Tetragonal CaSn4 from first principles

CaSn4 was built from CaAl4 (I4/mmm) by replacing Al by Sn.

We optimised the atoms and lattice with plane-wave r2SCAN in our DFT code, keeping the symmetry. For comparison we relaxed it with the hybrid HSE06 (our DFT code).

Computing times, on virtual CPUs of a shared AMD EPYC server
Method | k-points | One run
r2SCAN (our DFT code) | 9×9×9 | 52 s on 1 CPU
LAK (VASP) | 9×9×9 | not given
MS1 (VASP) | 9×9×9 | not given
HSE06 (our DFT code) | 7×7×7 | 47 s on 6 CPUs
One run is the wall time to compute the 5-atom cell from scratch, at fixed geometry with those k-points, plus any analysis of its bands, orbitals and charges, which differs between methods.

The cell's proportions changed by 26% as it relaxed. A machine-learned potential finds that this structure, once disturbed, distorts and gains at least 73 meV per atom. The plasma energy is the unscreened one, from the bands' slopes on the Fermi surface, which was sampled on a fine grid of its own, and not on the k-mesh. It is not the plasmon's energy, which is shifted by transitions between bands. Among metals that have been measured, Drude fits to optical data mostly come within 10% of such values for simple and noble metals. They are up to about 40% lower for transition metals and their compounds, and lower still for strongly correlated ones. The mean over directions is a root mean square, and can be far from the value in any one direction: here the values in the basal plane and along c differ by a factor of up to 1.6. The product ρλ of resistivity and mean free path follows from the Fermi surface alone, which was sampled on a fine grid of its own, and not on the k-mesh. It assumes one mean free path λ for all electrons, and gives neither ρ nor λ by itself. The smaller it is, the less resistivity a thin film's or wire's surfaces add. As a guide to real films it is rough: among metals that have been measured, fits to resistivity against thickness match it for some, and are larger for most, at times tenfold. The mean over directions is a harmonic one, and can be far from the value in any one direction: here the values in the basal plane and along c differ by a factor of up to 2.0. HSE06 tends to make a metal's bands too wide and its moments too large, so a GGA is often nearer to measurement.

{"space_group": "I4/mmm (No. 139)", "abc_angstrom": [4.545, 4.545, 14.754], "angles": [90, 90, 90], "sites": [["Sn", "4d", 0, 0.5, 0.25], ["Sn", "4e", 0, 0, 0.402], ["Ca", "2a", 0, 0, 0]]}

At 0 K, PBEsol in our DFT code finds it unstable against strain.

Property | Method and value
Formation energy (eV/atom) | r2SCAN gives −0.079, HSE06 gives −0.069
Volume per atom (Å³) | r2SCAN gives 30.47, HSE06 gives 30.56
Drude plasma energy (mean over directions), in eV | r2SCAN gives 4.86
Resistivity times mean free path, ρλ (mean over directions), in 10⁻¹⁶ Ω m² | r2SCAN gives 16.7

It has no band gap in r2SCAN, and the states at the Fermi level are mainly Sn p. It has none in HSE06 either. LAK in the program VASP disagrees on the formation energy, giving 0.081 eV/atom.